Relaxed structures: In2AlBSb4

In In2AlBSb4, a fraction x of the Sb atoms was replaced by As. Every composition used one cell of 16 atoms with 8 of these sites, and the atoms and the lattice relaxed.

In2AlBSb4 (Pmm2), relaxed in LDA (GPAW):
{"group": "Pmm2", "cell": {"a": 4.215, "b": 8.506, "c": 6.116}, "sites": [["Al", "1a", 0, 0, 0.9943], ["B", "1b", 0, 0.5, 0.0109], ["In", "2h", 0.5, 0.2713, 0.5019], ["Sb", "1c", 0.5, 0, 0.7414], ["Sb", "1d", 0.5, 0.5, 0.8194], ["Sb", "2g", 0, 0.2762, 0.2151]]}

In2AlBSb4 (Pmm2), relaxed in SCAN (VASP):
{"group": "Pmm2", "cell": {"a": 4.282, "b": 8.624, "c": 6.213}, "sites": [["Al", "1a", 0, 0, 0.9927], ["B", "1b", 0, 0.5, 0.0122], ["In", "2h", 0.5, 0.2705, 0.5017], ["Sb", "1c", 0.5, 0, 0.7423], ["Sb", "1d", 0.5, 0.5, 0.8172], ["Sb", "2g", 0, 0.275, 0.2161]]}

In2AlBSb4 (Pmm2), relaxed in PBEsol (SIESTA):
{"group": "Pmm2", "cell": {"a": 4.291, "b": 8.656, "c": 6.241}, "sites": [["Al", "1a", 0, 0, 0.9948], ["B", "1b", 0, 0.5, 0.0103], ["In", "2h", 0.5, 0.2701, 0.5017], ["Sb", "1c", 0.5, 0, 0.7439], ["Sb", "1d", 0.5, 0.5, 0.8178], ["Sb", "2g", 0, 0.2755, 0.2149]]}

In4Al2B2Sb7As (Amm2), relaxed in LDA (GPAW):
{"group": "Amm2", "cell": {"a": 8.425, "b": 8.341, "c": 12.154}, "sites": [["Al", "4d", 0, 0.238, 0.7592], ["As", "2a", 0, 0, 0.8775], ["B", "4e", 0.5, 0.2481, 0.2432], ["In", "4c", 0.258, 0, 0.9949], ["In", "4c", 0.2711, 0, 0.4989], ["Sb", "2a", 0, 0, 0.3782], ["Sb", "2b", 0.5, 0, 0.3398], ["Sb", "2b", 0.5, 0, 0.841], ["Sb", "8f", 0.2725, 0.2498, 0.1427]]}

In4Al2B2Sb7As (Amm2), relaxed in PBEsol (SIESTA):
{"group": "Amm2", "cell": {"a": 8.576, "b": 8.488, "c": 12.403}, "sites": [["Al", "4d", 0, 0.2383, 0.7587], ["As", "2a", 0, 0, 0.876], ["B", "4e", 0.5, 0.2483, 0.2435], ["In", "4c", 0.2566, 0, 0.995], ["In", "4c", 0.2698, 0, 0.4991], ["Sb", "2a", 0, 0, 0.3771], ["Sb", "2b", 0.5, 0, 0.3409], ["Sb", "2b", 0.5, 0, 0.8419], ["Sb", "8f", 0.2719, 0.2497, 0.1429]]}

In4Al2B2Sb3As5 (Amm2), relaxed in LDA (GPAW):
{"group": "Amm2", "cell": {"a": 8.037, "b": 8.096, "c": 11.774}, "sites": [["Al", "4d", 0, 0.2386, 0.7508], ["As", "2a", 0, 0, 0.8762], ["As", "8f", 0.276, 0.2495, 0.1428], ["B", "4e", 0.5, 0.2486, 0.2364], ["In", "4c", 0.2607, 0, 0.004], ["In", "4c", 0.2741, 0, 0.509], ["Sb", "2a", 0, 0, 0.3776], ["Sb", "2b", 0.5, 0, 0.3366], ["Sb", "2b", 0.5, 0, 0.8379]]}

In4Al2B2Sb3As5 (Amm2), relaxed in SCAN (VASP):
{"group": "Amm2", "cell": {"a": 8.107, "b": 8.213, "c": 11.931}, "sites": [["Al", "4d", 0, 0.2362, 0.7518], ["As", "2a", 0, 0, 0.8767], ["As", "8f", 0.275, 0.2485, 0.6427], ["B", "4e", 0.5, 0.2497, 0.2351], ["In", "4c", 0.2604, 0, 0.0062], ["In", "4c", 0.2721, 0, 0.5076], ["Sb", "2a", 0, 0, 0.375], ["Sb", "2b", 0.5, 0, 0.3365], ["Sb", "2b", 0.5, 0, 0.8397]]}

In4Al2B2Sb3As5 (Amm2), relaxed in PBEsol (SIESTA):
{"group": "Amm2", "cell": {"a": 8.176, "b": 8.237, "c": 11.998}, "sites": [["Al", "4d", 0, 0.2387, 0.7508], ["As", "2a", 0, 0, 0.8751], ["As", "8f", 0.2752, 0.2494, 0.143], ["B", "4e", 0.5, 0.2487, 0.2366], ["In", "4c", 0.26, 0, 0.0038], ["In", "4c", 0.2732, 0, 0.509], ["Sb", "2a", 0, 0, 0.3768], ["Sb", "2b", 0.5, 0, 0.3372], ["Sb", "2b", 0.5, 0, 0.8384]]}

In4Al2B2SbAs7 (Amm2), relaxed in LDA (GPAW):
{"group": "Amm2", "cell": {"a": 7.928, "b": 7.909, "c": 11.543}, "sites": [["Al", "4d", 0, 0.25, 0.7551], ["As", "2a", 0, 0, 0.3747], ["As", "2a", 0, 0, 0.8774], ["As", "2b", 0.5, 0, 0.8369], ["As", "8f", 0.2747, 0.2495, 0.6441], ["B", "4e", 0.5, 0.2378, 0.7395], ["In", "4c", 0.2593, 0, 0.5039], ["In", "4c", 0.2718, 0, 0.9993], ["Sb", "2b", 0.5, 0, 0.3388]]}

In4Al2B2SbAs7 (Amm2), relaxed in PBEsol (SIESTA):
{"group": "Amm2", "cell": {"a": 8.058, "b": 8.046, "c": 11.754}, "sites": [["Al", "4d", 0, 0.2499, 0.2549], ["As", "2a", 0, 0, 0.3739], ["As", "2a", 0, 0, 0.8762], ["As", "2b", 0.5, 0, 0.8374], ["As", "8f", 0.2741, 0.2496, 0.6443], ["B", "4e", 0.5, 0.2382, 0.7397], ["In", "4c", 0.2586, 0, 0.5041], ["In", "4c", 0.2709, 0, 0.9993], ["Sb", "2b", 0.5, 0, 0.3394]]}

In2AlBAs4 (Pmm2), relaxed in r2SCAN (VASP):
{"group": "Pmm2", "cell": {"a": 3.968, "b": 7.971, "c": 5.793}, "sites": [["Al", "1a", 0, 0, 0.9915], ["As", "1c", 0.5, 0, 0.7499], ["As", "1d", 0.5, 0.5, 0.8211], ["As", "2g", 0, 0.2755, 0.2101], ["B", "1b", 0, 0.5, 0.0149], ["In", "2h", 0.5, 0.2699, 0.5012]]}

In2AlBAs4 (Pmm2), relaxed in LDA (GPAW):
{"group": "Pmm2", "cell": {"a": 3.912, "b": 7.886, "c": 5.705}, "sites": [["Al", "1a", 0, 0, 0.9927], ["As", "1c", 0.5, 0, 0.7461], ["As", "1d", 0.5, 0.5, 0.8237], ["As", "2g", 0, 0.2768, 0.2103], ["B", "1b", 0, 0.5, 0.0136], ["In", "2h", 0.5, 0.2713, 0.5017]]}

In2AlBAs4 (Pmm2), relaxed in PBEsol (SIESTA):
{"group": "Pmm2", "cell": {"a": 3.98, "b": 8.012, "c": 5.808}, "sites": [["Al", "1a", 0, 0, 0.9928], ["As", "1c", 0.5, 0, 0.7479], ["As", "1d", 0.5, 0.5, 0.8229], ["As", "2g", 0, 0.2763, 0.2101], ["B", "1b", 0, 0.5, 0.0133], ["In", "2h", 0.5, 0.2707, 0.5014]]}
